Relaxed structures: InBi4Te7

The amount of W in InBi4Te7 was varied, by putting it in place of one Bi atom (site 1 of 2) in cells of 36 and 12 atoms. In each cell the atoms and the lattice relaxed.

InBi4Te7 (P-3m1), relaxed in HSE06+D3(BJ) (our DFT code):
{"group": "P-3m1", "cell": {"a": 4.297, "c": 23.662}, "sites": [["Bi", "2d", "1/3", "2/3", 0.1608], ["Bi", "2d", "1/3", "2/3", 0.4147], ["In", "1a", 0, 0, 0], ["Te", "1b", 0, 0, 0.5], ["Te", "2c", 0, 0, 0.2339], ["Te", "2d", "1/3", "2/3", 0.6582], ["Te", "2d", "1/3", "2/3", 0.9258]]}

InBi4Te7 (P-3m1), relaxed in optB88-vdW (CP2K):
{"group": "P-3m1", "cell": {"a": 4.502, "c": 24.435}, "sites": [["Bi", "2d", "1/3", "2/3", 0.1596], ["Bi", "2d", "1/3", "2/3", 0.4154], ["In", "1a", 0, 0, 0], ["Te", "1b", 0, 0, 0.5], ["Te", "2c", 0, 0, 0.2312], ["Te", "2d", "1/3", "2/3", 0.6564], ["Te", "2d", "1/3", "2/3", 0.9262]]}

W substituting for Bi (site 1 of 2) in InBi4Te7 (P-3m1), 8.33% W, relaxed in r2SCAN+D3(BJ) (our DFT code):
{"group": "P31m", "cell": {"a": 7.57, "c": 24.403}, "sites": [["Bi", "1a", 0, 0, 0.5874], ["Bi", "2b", "1/3", "2/3", 0.5861], ["Bi", "2b", "1/3", "2/3", 0.836], ["Bi", "3c", 0, 0.6659, 0.1562], ["Bi", "3c", 0, 0.6663, 0.4186], ["In", "3c", 0, 0.3291, 0.998], ["Te", "1a", 0, 0, 0.0723], ["Te", "1a", 0, 0, 0.3483], ["Te", "2b", "1/3", "2/3", 0.0697], ["Te", "2b", "1/3", "2/3", 0.3479], ["Te", "3c", 0, 0.2922, 0.7801], ["Te", "3c", 0, 0.3319, 0.226], ["Te", "3c", 0, 0.3325, 0.5025], ["Te", "3c", 0, 0.6642, 0.657], ["Te", "3c", 0, 0.7062, 0.9149], ["W", "1a", 0, 0, 0.8528]]}

W substituting for Bi (site 1 of 2) in InBi4Te7 (P-3m1), 8.33% W, relaxed in rVV10 (our DFT code):
{"group": "P31m", "cell": {"a": 7.743, "c": 24.382}, "sites": [["Bi", "1a", 0, 0, 0.4122], ["Bi", "2b", "1/3", "2/3", 0.1685], ["Bi", "2b", "1/3", "2/3", 0.4135], ["Bi", "3c", 0, 0.3337, 0.5834], ["Bi", "3c", 0, 0.3342, 0.8389], ["In", "3c", 0, 0.6705, 0.0001], ["Te", "1a", 0, 0, 0.6547], ["Te", "1a", 0, 0, 0.9238], ["Te", "2b", "1/3", "2/3", 0.6552], ["Te", "2b", "1/3", "2/3", 0.9256], ["Te", "3c", 0, 0.2938, 0.0893], ["Te", "3c", 0, 0.3362, 0.3415], ["Te", "3c", 0, 0.6675, 0.4981], ["Te", "3c", 0, 0.6676, 0.7679], ["Te", "3c", 0, 0.7088, 0.2257], ["W", "1a", 0, 0, 0.1493]]}

W substituting for Bi (site 1 of 2) in InBi4Te7 (P-3m1), 8.33% W, relaxed in HSE06+D3(BJ) (our DFT code):
{"group": "P31m", "cell": {"a": 7.447, "c": 23.33}, "sites": [["Bi", "1a", 0, 0, 0.4094], ["Bi", "2b", "1/3", "2/3", 0.166], ["Bi", "2b", "1/3", "2/3", 0.411], ["Bi", "3c", 0, 0.3321, 0.8411], ["Bi", "3c", 0, 0.3337, 0.5832], ["In", "3c", 0, 0.6647, 0.0042], ["Te", "1a", 0, 0, 0.6566], ["Te", "1a", 0, 0, 0.9279], ["Te", "2b", "1/3", "2/3", 0.6572], ["Te", "2b", "1/3", "2/3", 0.9296], ["Te", "3c", 0, 0.2951, 0.0863], ["Te", "3c", 0, 0.3365, 0.3371], ["Te", "3c", 0, 0.6674, 0.768], ["Te", "3c", 0, 0.6676, 0.497], ["Te", "3c", 0, 0.705, 0.2249], ["W", "1a", 0, 0, 0.1529]]}

W substituting for Bi (site 1 of 2) in InBi4Te7 (P-3m1), 8.33% W, relaxed in optB88-vdW (CP2K):
{"group": "P31m", "cell": {"a": 7.753, "c": 24.591}, "sites": [["Bi", "1a", 0, 0, 0.5869], ["Bi", "2b", "1/3", "2/3", 0.5859], ["Bi", "2b", "1/3", "2/3", 0.8339], ["Bi", "3c", 0, 0.6655, 0.1593], ["Bi", "3c", 0, 0.6664, 0.4174], ["In", "3c", 0, 0.3282, 0.0001], ["Te", "1a", 0, 0, 0.0744], ["Te", "1a", 0, 0, 0.3458], ["Te", "2b", "1/3", "2/3", 0.0723], ["Te", "2b", "1/3", "2/3", 0.3454], ["Te", "3c", 0, 0.2897, 0.7769], ["Te", "3c", 0, 0.3323, 0.2301], ["Te", "3c", 0, 0.3327, 0.5016], ["Te", "3c", 0, 0.6644, 0.6577], ["Te", "3c", 0, 0.7082, 0.9122], ["W", "1a", 0, 0, 0.8522]]}

W substituting for Bi (site 1 of 2) in InBi4Te7 (P-3m1), 25% W, relaxed in r2SCAN+D3(BJ) (our DFT code):
12
Lattice="4.208 0 0 -2.104 3.6442 0 0 0 24.8919" pbc="T T T"
In 0 0 0.172
Te 2.104 1.215 2.435
W 0 2.429 3.99
Te 0 0 5.354
Te 2.104 1.215 8.358
Bi 0 2.429 10.148
Te 0 0 12.272
Bi 2.104 1.215 14.387
Te 0 2.429 16.185
Te 0 0 19.292
Bi 2.104 1.215 21.078
Te 0 2.429 23.234

W substituting for Bi (site 1 of 2) in InBi4Te7 (P-3m1), 25% W, relaxed in rVV10 (our DFT code):
12
Lattice="4.308 0 0 -2.154 3.7309 0 0 0 24.9591" pbc="T T T"
In 0 0 0.107
Te 2.154 1.244 2.547
W 0 2.487 4.074
Te 0 0 5.453
Te 2.154 1.244 8.381
Bi 0 2.487 10.195
Te 0 0 12.345
Bi 2.154 1.244 14.492
Te 0 2.487 16.317
Te 0 0 19.191
Bi 2.154 1.244 21.005
Te 0 2.487 23.168

W substituting for Bi (site 1 of 2) in InBi4Te7 (P-3m1), 25% W, relaxed in HSE06+D3(BJ) (our DFT code):
12
Lattice="4.1067 0 0 -2.0533 3.5565 0 0 0 24.0915" pbc="T T T"
In 0 0 0.181
Te 2.053 1.185 2.357
W 0 2.371 3.921
Te 0 0 5.34
Te 2.053 1.185 7.983
Bi 0 2.371 9.779
Te 0 0 11.892
Bi 2.053 1.185 13.981
Te 0 2.371 15.797
Te 0 0 18.511
Bi 2.053 1.185 20.312
Te 0 2.371 22.45

W substituting for Bi (site 1 of 2) in InBi4Te7 (P-3m1), 25% W, relaxed in optB88-vdW (CP2K):
12
Lattice="4.31 0 0 -2.155 3.7326 0 0 0 25.2012" pbc="T T T"
In 0 0 0.113
Te 2.155 1.244 2.545
W 0 2.488 4.07
Te 0 0 5.436
Te 2.155 1.244 8.481
Bi 0 2.488 10.306
Te 0 0 12.463
Bi 2.155 1.244 14.603
Te 0 2.488 16.441
Te 0 0 19.439
Bi 2.155 1.244 21.262
Te 0 2.488 23.446
